Relaxed structures: HfCo2B2

In HfCo2B2, one B atom in 10 was replaced by C, F or P. All runs used one cell of 25 atoms, in which the atoms and the lattice relaxed.

HfCo2B2 (I4/mmm), relaxed in PBEsol:
{"group": "I4/mmm", "cell": {"a": 3.421, "c": 8.453}, "sites": [["B", "4e", 0, 0, 0.3847], ["Co", "4d", 0, 0.5, 0.25], ["Hf", "2a", 0, 0, 0]]}

HfCo2B2 (I4/mmm), relaxed in HSE06:
{"group": "I4/mmm", "cell": {"a": 3.455, "c": 8.345}, "sites": [["B", "4e", 0, 0, 0.3792], ["Co", "4d", 0, 0.5, 0.25], ["Hf", "2a", 0, 0, 0]]}

HfCo2B2 (I4/mmm), relaxed in HISS:
{"group": "I4/mmm", "cell": {"a": 3.455, "c": 8.257}, "sites": [["B", "4e", 0, 0, 0.3768], ["Co", "4d", 0, 0.5, 0.25], ["Hf", "2a", 0, 0, 0]]}

C substituting for B in HfCo2B2 (I4/mmm), 1 in 10, relaxed in r2SCAN:
{"group": "I4", "cell": {"a": 7.661, "c": 8.451}, "sites": [["B", "2a", 0, 0, 0.41], ["B", "8c", 0.0996, 0.2994, 0.6839], ["B", "8c", 0.0996, 0.2993, 0.9157], ["C", "2a", 0, 0, 0.1873], ["Co", "4b", 0, 0.5, 0.05], ["Co", "8c", 0.0982, 0.8029, 0.0532], ["Co", "8c", 0.1009, 0.8004, 0.548], ["Hf", "2a", 0, 0, 0.7971], ["Hf", "8c", 0.1012, 0.301, 0.3006]]}

C substituting for B in HfCo2B2 (I4/mmm), 1 in 10, relaxed in PBEsol:
{"group": "I4", "cell": {"a": 7.628, "c": 8.433}, "sites": [["B", "2a", 0, 0, 0.4086], ["B", "8c", 0.0994, 0.2993, 0.685], ["B", "8c", 0.0996, 0.2992, 0.9148], ["C", "2a", 0, 0, 0.1873], ["Co", "4b", 0, 0.5, 0.05], ["Co", "8c", 0.0983, 0.8028, 0.0535], ["Co", "8c", 0.1009, 0.8005, 0.548], ["Hf", "2a", 0, 0, 0.7977], ["Hf", "8c", 0.1012, 0.3008, 0.3004]]}

C substituting for B in HfCo2B2 (I4/mmm), 1 in 10, relaxed in HSE06:
{"group": "I4", "cell": {"a": 7.691, "c": 8.339}, "sites": [["B", "2a", 0, 0, 0.4122], ["B", "8c", 0.0996, 0.2994, 0.6801], ["B", "8c", 0.0997, 0.2994, 0.9194], ["C", "2a", 0, 0, 0.1855], ["Co", "4b", 0, 0.5, 0.0501], ["Co", "8c", 0.098, 0.8032, 0.0532], ["Co", "8c", 0.1009, 0.8003, 0.548], ["Hf", "2a", 0, 0, 0.7965], ["Hf", "8c", 0.1013, 0.3006, 0.3007]]}

C substituting for B in HfCo2B2 (I4/mmm), 1 in 10, relaxed in HISS:
{"group": "I4", "cell": {"a": 7.692, "c": 8.246}, "sites": [["B", "2a", 0, 0, 0.4122], ["B", "8c", 0.0996, 0.2992, 0.6777], ["B", "8c", 0.0997, 0.2994, 0.9217], ["C", "2a", 0, 0, 0.1857], ["Co", "4b", 0, 0.5, 0.0501], ["Co", "8c", 0.0978, 0.8034, 0.0534], ["Co", "8c", 0.1008, 0.8003, 0.5479], ["Hf", "2a", 0, 0, 0.7962], ["Hf", "8c", 0.1015, 0.3007, 0.3008]]}

F substituting for B in HfCo2B2 (I4/mmm), 1 in 10, relaxed in r2SCAN:
{"group": "I4", "cell": {"a": 7.684, "c": 8.662}, "sites": [["B", "2a", 0, 0, 0.4777], ["B", "8c", 0.1025, 0.3049, 0.9067], ["B", "8c", 0.1059, 0.3075, 0.681], ["Co", "4b", 0, 0.5, 0.0464], ["Co", "8c", 0.1019, 0.7928, 0.5546], ["Co", "8c", 0.1022, 0.7956, 0.0286], ["F", "2a", 0, 0, 0.252], ["Hf", "2a", 0, 0, 0.7925], ["Hf", "8c", 0.0986, 0.3005, 0.3003]]}

F substituting for B in HfCo2B2 (I4/mmm), 1 in 10, relaxed in PBEsol:
{"group": "I4", "cell": {"a": 7.661, "c": 8.602}, "sites": [["B", "2a", 0, 0, 0.4642], ["B", "8c", 0.1022, 0.3036, 0.9062], ["B", "8c", 0.1051, 0.3058, 0.6816], ["Co", "4b", 0, 0.5, 0.0457], ["Co", "8c", 0.1016, 0.7968, 0.0316], ["Co", "8c", 0.1017, 0.7934, 0.553], ["F", "2a", 0, 0, 0.2668], ["Hf", "2a", 0, 0, 0.7919], ["Hf", "8c", 0.099, 0.3024, 0.299]]}

F substituting for B in HfCo2B2 (I4/mmm), 1 in 10, relaxed in HSE06:
{"group": "I4", "cell": {"a": 7.727, "c": 8.524}, "sites": [["B", "2a", 0, 0, 0.4735], ["B", "8c", 0.1032, 0.3061, 0.9123], ["B", "8c", 0.105, 0.3067, 0.677], ["Co", "4b", 0, 0.5, 0.0473], ["Co", "8c", 0.1007, 0.7951, 0.5548], ["Co", "8c", 0.1034, 0.7942, 0.0284], ["F", "2a", 0, 0, 0.2451], ["Hf", "2a", 0, 0, 0.7951], ["Hf", "8c", 0.0978, 0.3013, 0.3004]]}

F substituting for B in HfCo2B2 (I4/mmm), 1 in 10, relaxed in HISS:
{"group": "I4", "cell": {"a": 7.727, "c": 8.438}, "sites": [["B", "2a", 0, 0, 0.4748], ["B", "8c", 0.1036, 0.307, 0.9146], ["B", "8c", 0.1049, 0.3067, 0.6752], ["Co", "4b", 0, 0.5, 0.0479], ["Co", "8c", 0.1004, 0.7958, 0.5552], ["Co", "8c", 0.1034, 0.7943, 0.028], ["F", "2a", 0, 0, 0.2395], ["Hf", "2a", 0, 0, 0.7954], ["Hf", "8c", 0.0975, 0.3017, 0.3007]]}

P substituting for B in HfCo2B2 (I4/mmm), 1 in 10, relaxed in r2SCAN:
{"group": "I4", "cell": {"a": 7.733, "c": 8.558}, "sites": [["B", "2a", 0, 0, 0.4284], ["B", "8c", 0.0991, 0.2999, 0.6831], ["B", "8c", 0.1011, 0.3018, 0.9146], ["Co", "4b", 0, 0.5, 0.0503], ["Co", "8c", 0.1007, 0.7993, 0.5513], ["Co", "8c", 0.1019, 0.7959, 0.0454], ["Hf", "2a", 0, 0, 0.7988], ["Hf", "8c", 0.1009, 0.3074, 0.3016], ["P", "2a", 0, 0, 0.188]]}

P substituting for B in HfCo2B2 (I4/mmm), 1 in 10, relaxed in PBEsol:
{"group": "I4", "cell": {"a": 7.7, "c": 8.539}, "sites": [["B", "2a", 0, 0, 0.4282], ["B", "8c", 0.0992, 0.3, 0.6845], ["B", "8c", 0.101, 0.3018, 0.9134], ["Co", "4b", 0, 0.5, 0.0502], ["Co", "8c", 0.1007, 0.7991, 0.5515], ["Co", "8c", 0.1021, 0.7956, 0.0451], ["Hf", "2a", 0, 0, 0.7989], ["Hf", "8c", 0.1008, 0.307, 0.3015], ["P", "2a", 0, 0, 0.1887]]}

P substituting for B in HfCo2B2 (I4/mmm), 1 in 10, relaxed in HSE06:
{"group": "I4", "cell": {"a": 7.759, "c": 8.456}, "sites": [["B", "2a", 0, 0, 0.432], ["B", "8c", 0.0991, 0.3, 0.6786], ["B", "8c", 0.101, 0.3019, 0.9181], ["Co", "4b", 0, 0.5, 0.0504], ["Co", "8c", 0.1011, 0.7992, 0.551], ["Co", "8c", 0.1014, 0.797, 0.0456], ["Hf", "2a", 0, 0, 0.797], ["Hf", "8c", 0.101, 0.3075, 0.3022], ["P", "2a", 0, 0, 0.1881]]}

P substituting for B in HfCo2B2 (I4/mmm), 1 in 10, relaxed in HISS:
{"group": "I4", "cell": {"a": 7.757, "c": 8.368}, "sites": [["B", "2a", 0, 0, 0.4335], ["B", "8c", 0.0992, 0.3001, 0.6762], ["B", "8c", 0.101, 0.3018, 0.9201], ["Co", "4b", 0, 0.5, 0.0504], ["Co", "8c", 0.101, 0.7976, 0.0459], ["Co", "8c", 0.1012, 0.7991, 0.5507], ["Hf", "2a", 0, 0, 0.7963], ["Hf", "8c", 0.1011, 0.3074, 0.3023], ["P", "2a", 0, 0, 0.1879]]}
